Relaxed structures: PtAu

In PtAu, every Au atom was replaced by Cu, Zn or Cd. Each began in the structure of PtAu, and the atoms and the lattice relaxed within its symmetry.

PtAu (P4/nmm), relaxed in SG4 (VASP):
{"group": "P4/nmm", "origin": 2, "cell": {"a": 2.798, "c": 8.121}, "sites": [["Au", "2c", 0.25, 0.25, 0.3695], ["Pt", "2c", 0.25, 0.25, 0.8815]]}

PtAu (P4/nmm), relaxed in r2SCAN+SOC (our DFT code):
{"group": "P4/nmm", "origin": 2, "cell": {"a": 2.815, "c": 8.217}, "sites": [["Au", "2c", 0.25, 0.25, 0.3692], ["Pt", "2c", 0.25, 0.25, 0.8816]]}

PtAu (P4/nmm), relaxed in optB88-vdW (SIESTA):
{"group": "P4/nmm", "origin": 2, "cell": {"a": 2.852, "c": 8.305}, "sites": [["Au", "2c", 0.25, 0.25, 0.3697], ["Pt", "2c", 0.25, 0.25, 0.8819]]}

PtCu (P4/nmm), relaxed in SG4 (VASP):
{"group": "P4/nmm", "origin": 2, "cell": {"a": 2.73, "c": 7.088}, "sites": [["Cu", "2c", 0.25, 0.25, 0.3901], ["Pt", "2c", 0.25, 0.25, 0.8577]]}

PtCu (P4/nmm), relaxed in r2SCAN+SOC (our DFT code):
{"group": "P4/nmm", "origin": 2, "cell": {"a": 2.739, "c": 7.146}, "sites": [["Cu", "2c", 0.25, 0.25, 0.3908], ["Pt", "2c", 0.25, 0.25, 0.8567]]}

PtCu (P4/nmm), relaxed in optB88-vdW (SIESTA):
{"group": "P4/nmm", "origin": 2, "cell": {"a": 2.793, "c": 7.103}, "sites": [["Cu", "2c", 0.25, 0.25, 0.3927], ["Pt", "2c", 0.25, 0.25, 0.8553]]}

PtZn (P4/nmm), unstable to distortion according to a learned potential, relaxed in r2SCAN (our DFT code):
{"group": "P4/nmm", "origin": 2, "cell": {"a": 3.259, "c": 5.51}, "sites": [["Pt", "2c", 0.25, 0.25, 0.8433], ["Zn", "2c", 0.25, 0.25, 0.3641]]}

PtZn (P4/nmm), unstable to distortion according to a learned potential, relaxed in PBEsol (our DFT code):
{"group": "P4/nmm", "origin": 2, "cell": {"a": 3.219, "c": 5.535}, "sites": [["Pt", "2c", 0.25, 0.25, 0.8464], ["Zn", "2c", 0.25, 0.25, 0.3678]]}

PtZn (P4/nmm), unstable to distortion according to a learned potential, relaxed in r2SCAN+SOC (our DFT code):
{"group": "P4/nmm", "origin": 2, "cell": {"a": 3.252, "c": 5.515}, "sites": [["Pt", "2c", 0.25, 0.25, 0.8453], ["Zn", "2c", 0.25, 0.25, 0.3652]]}

PtZn (P4/nmm), unstable to distortion according to a learned potential, relaxed in optB88-vdW (SIESTA):
{"group": "P4/nmm", "origin": 2, "cell": {"a": 3.271, "c": 5.584}, "sites": [["Pt", "2c", 0.25, 0.25, 0.8431], ["Zn", "2c", 0.25, 0.25, 0.3669]]}

PtCd (P4/nmm), relaxed in r2SCAN (our DFT code) (doubtful: two programs disagree under PBEsol):
{"group": "P4/nmm", "origin": 2, "cell": {"a": 2.924, "c": 8.212}, "sites": [["Cd", "2c", 0.25, 0.25, 0.351], ["Pt", "2c", 0.25, 0.25, 0.8835]]}

PtCd (P4/nmm), relaxed in PBEsol (our DFT code) (doubtful: two programs disagree under PBEsol):
{"group": "P4/nmm", "origin": 2, "cell": {"a": 2.89, "c": 8.19}, "sites": [["Cd", "2c", 0.25, 0.25, 0.3534], ["Pt", "2c", 0.25, 0.25, 0.8835]]}

PtCd (P4/nmm), relaxed in r2SCAN+SOC (our DFT code):
{"group": "P4/nmm", "origin": 2, "cell": {"a": 2.918, "c": 8.234}, "sites": [["Cd", "2c", 0.25, 0.25, 0.3512], ["Pt", "2c", 0.25, 0.25, 0.8842]]}

PtCd (P4/nmm), relaxed in optB88-vdW (SIESTA):
{"group": "P4/nmm", "origin": 2, "cell": {"a": 2.956, "c": 8.203}, "sites": [["Cd", "2c", 0.25, 0.25, 0.353], ["Pt", "2c", 0.25, 0.25, 0.8826]]}

PtCu (P4/nmm), held on the lattice of PtAu, relaxed in r2SCAN (our DFT code):
{"group": "P4/nmm", "origin": 2, "cell": {"a": 2.818, "c": 8.235}, "sites": [["Cu", "2c", 0.25, 0.25, 0.3619], ["Pt", "2c", 0.25, 0.25, 0.868]]}

PtCu (P4/nmm), held on the lattice of PtAu, relaxed in PBEsol (our DFT code):
{"group": "P4/nmm", "origin": 2, "cell": {"a": 2.802, "c": 8.142}, "sites": [["Cu", "2c", 0.25, 0.25, 0.3673], ["Pt", "2c", 0.25, 0.25, 0.8687]]}

PtCu (P4/nmm), held on the lattice of PtAu, relaxed in r2SCAN+SOC (our DFT code):
{"group": "P4/nmm", "origin": 2, "cell": {"a": 2.815, "c": 8.217}, "sites": [["Cu", "2c", 0.25, 0.25, 0.364], ["Pt", "2c", 0.25, 0.25, 0.8684]]}

PtCu (P4/nmm), held on the lattice of PtAu, relaxed in optB88-vdW (SIESTA):
{"group": "P4/nmm", "origin": 2, "cell": {"a": 2.853, "c": 8.303}, "sites": [["Cu", "2c", 0.25, 0.25, 0.374], ["Pt", "2c", 0.25, 0.25, 0.8651]]}
